Relaxed structures: GaP

In strained GaP, one Ga atom in 18 was replaced by Si or Cd. All runs used one cell of 36 atoms, in which the atoms and the lattice normal to the strained plane relaxed.

GaP (P63mc), under -0.75% of biaxial strain in the (0001) plane, relaxed in PBEsol:
{"group": "P6_3mc", "cell": {"a": 3.804, "c": 6.337}, "sites": [["Ga", "2b", "1/3", "2/3", 0.0008], ["P", "2b", "1/3", "2/3", 0.3732]]}

Si substituting for Ga in GaP (P63mc), under -0.75% of biaxial strain in the (0001) plane, 1 in 18, relaxed in PBEsol:
{"group": "R3m", "cell": {"a": 11.412, "c": 18.956}, "sites": [["Ga", "3a", 0, 0, 0.2776], ["Ga", "3a", 0, 0, 0.6115], ["Ga", "9b", 0.1103, 0.5551, 0.7765], ["Ga", "9b", 0.1105, 0.2209, 0.7787], ["Ga", "9b", 0.1108, 0.2216, 0.4448], ["Ga", "18c", 0, 0.3323, 0.6118], ["P", "3a", 0, 0, 0.0643], ["P", "3a", 0, 0, 0.4017], ["P", "3a", 0, 0, 0.7358], ["P", "9b", 0.1084, 0.2168, 0.9042], ["P", "9b", 0.1107, 0.2214, 0.2343], ["P", "9b", 0.1109, 0.2218, 0.5689], ["P", "18c", 0.001, 0.3342, 0.4027], ["Si", "3a", 0, 0, 0.9438]]}

Cd substituting for Ga in GaP (P63mc), under -0.75% of biaxial strain in the (0001) plane, 1 in 18, relaxed in PBEsol:
{"group": "R3m", "cell": {"a": 11.412, "c": 19.169}, "sites": [["Cd", "3a", 0, 0, 0.9468], ["Ga", "3a", 0, 0, 0.2785], ["Ga", "3a", 0, 0, 0.6117], ["Ga", "9b", 0.1083, 0.5542, 0.4434], ["Ga", "9b", 0.1104, 0.5552, 0.1114], ["Ga", "9b", 0.1109, 0.2217, 0.1141], ["Ga", "18c", 0.0001, 0.3343, 0.6115], ["P", "3a", 0, 0, 0.0751], ["P", "3a", 0, 0, 0.4023], ["P", "3a", 0, 0, 0.7353], ["P", "9b", 0.1011, 0.5506, 0.5649], ["P", "9b", 0.1098, 0.5549, 0.9035], ["P", "9b", 0.1105, 0.5552, 0.2352], ["P", "18c", 0.0003, 0.3352, 0.7346]]}
